Relaxed structures: In4AlGaP4As2

In In4AlGaP4As2, one As atom in 4 was replaced by Si, S or Sn. All runs used one cell of 24 atoms, in which the atoms and the lattice relaxed.

Si substituting for As in In4AlGaP4As2 (P2), 1 in 4, spin-polarized, relaxed in PBEsol (VASP):
24
Lattice="-0.0019 8.1242 -0.0002 -8.1242 0.0019 0.0002 -2.0308 -2.0308 8.8433" pbc="T T T"
Al -6.098 2.037 0
Ga -6.101 6.088 0.009
Al -2.029 6.09 0
P -8.133 2.036 1.281
P -4.052 2.035 1.27
P -8.129 6.09 1.284
P -4.062 6.09 1.273
In -8.068 0.002 2.797
In -4.119 0.002 2.793
In -8.12 4.063 2.814
In -4.069 4.062 2.807
Si -6.093 0.001 4.422
As -2.031 -0.002 4.403
As -6.092 4.064 4.44
As -2.035 4.065 4.422
In -6.094 1.976 6.046
In -2.031 2.026 6.029
In -2.031 6.099 6.036
In -6.096 6.152 6.051
P -8.128 2.041 7.563
P -4.058 2.036 7.559
P -8.129 6.085 7.574
P -4.06 6.093 7.57
Ga -4.056 0.007 8.834

S substituting for As in In4AlGaP4As2 (P2), 1 in 4, relaxed in PBEsol (VASP):
24
Lattice="-0.0015 8.2015 0.0012 -8.2015 0.0015 -0.0012 -2.0487 -2.0487 8.7214" pbc="T T T"
Ga -2.053 2.041 0.021
Al -6.152 2.052 -0.001
Al -2.067 6.167 0.001
P -8.198 6.144 1.242
P -8.192 2.043 1.264
P -4.117 2.048 1.271
P -4.116 6.147 1.26
In -8.219 -0.012 2.747
In -4.083 -0.008 2.753
In -8.219 4.098 2.753
In -4.098 4.102 2.763
As -6.16 4.104 4.342
S -6.151 0.002 4.36
As -2.051 0.009 4.38
As -2.055 4.107 4.361
In -6.136 2.07 5.973
In -2.045 2.069 5.968
In -6.142 6.136 5.969
In -2.051 6.149 5.96
P -8.192 2.043 7.456
P -4.091 2.048 7.479
P -8.198 6.169 7.45
P -4.095 6.168 7.463
Ga -8.191 4.106 8.7

Sn substituting for As in In4AlGaP4As2 (P2), 1 in 4, spin-polarized, relaxed in PBEsol (VASP):
24
Lattice="-0.0021 8.168 -0.0014 -8.168 0.0021 0.0014 -2.043 -2.043 8.9319" pbc="T T T"
Al -6.134 2.051 0.001
Ga -6.166 6.116 0.038
Al -2.017 6.1 -0.001
P -4.059 2.076 1.247
P -4.072 6.088 1.248
P -8.19 2.079 1.272
P -8.192 6.09 1.312
In -8.22 0.011 2.73
In -4.037 -0.003 2.702
In -4.084 4.084 2.837
In -8.168 4.078 2.867
As -2.049 -0.009 4.448
Sn -6.121 -0.005 4.467
As -6.119 4.091 4.484
As -2.049 4.089 4.465
In -2.036 2.04 6.065
In -2.044 6.124 6.093
In -6.137 2.094 6.203
In -6.126 6.079 6.23
P -4.048 2.064 7.62
P -8.205 2.064 7.662
P -8.204 6.101 7.685
P -4.048 6.112 7.683
Ga -4.074 0.038 8.894
